Tetragonal SrCaSn2N4 from first principles

SrCaSn2N4 was derived from SrCaTi2N4 (P4mm) by replacing Ti by Sn.

HSE06: hybrid DFT (our DFT code), gave the structure
r2SCAN: meta-GGA DFT (our DFT code), relaxed for itself
PET-OMAD-S: machine-learned potential, relaxed for itself

Computing times, on virtual CPUs of a shared AMD EPYC server
Method | k-points | One run
HSE06 (our DFT code) | 7×7×4 | 74 s on 2 CPUs
r2SCAN (our DFT code) | 7×7×4 | 43 s on 1 CPU
r2SCAN+D3(BJ)-ATM (our DFT code) | 7×7×4 | 19 s on 1 CPU
r2SCAN0 (our DFT code) | 4×4×2 | 98 s on 1 CPU
PET-OMAD-S | n/a | under 1 s on 1 CPU
One run is the wall time to compute the 8-atom cell from scratch, at fixed geometry with those k-points, plus any analysis of its bands, orbitals and charges, which differs between methods. Semilocal runs correct the energies, forces and stresses of r2SCAN0 (our DFT code) for a coarse k-mesh, and a single run's time leaves them out.

A machine-learned potential finds that this structure, once disturbed, distorts and gains at least 6 meV per atom.

The crystal is tetragonal (P4mm). Its primitive cell in fractional coordinates:
a, b, c = 3.925, 3.925, 8.332 Å; α, β, γ = 90°, 90°, 90°
N 0 0 0.3124
N 0.5 0.5 0.0112
N 0.5 0 0.6633
N 0 0.5 0.6633
Ca 0.5 0.5 0.2853
Sn 0 0 0.5545
Sn 0.5 0.5 0.768
Sr 0 0 0.021

Sr has 5 N at 2.43 to 2.78 Å; Ca has 5 N at 2.28 to 2.78 Å; Sn has 5 N at 2.02 to 2.16 Å.

Property | Method and value
Band gap (eV) | HSE06 gives 1.67, r2SCAN gives 1.03
Formation energy (eV/atom) | HSE06 gives −0.221, r2SCAN gives −0.396, PET-OMAD-S gives −0.383
Volume per atom (Å³) | HSE06 gives 16.05, r2SCAN gives 16.16, PET-OMAD-S gives 16.05
Harmonic-mean electron mass (m_e) | r2SCAN gives 0.234

In HSE06 the gap is indirect. r2SCAN0 typically makes a semiconductor's gap 0.7 eV too wide. The hybrid r2SCAN0 in our DFT code disagrees on the band gap, giving 2.73 eV. Local-orbital PBEsol in the program CP2K disagrees on the band gap, giving 0.39 eV.

At 0 K, HSE06 finds no imaginary vibration at the zone centre, though PBEsol in our DFT code finds it unstable against strain.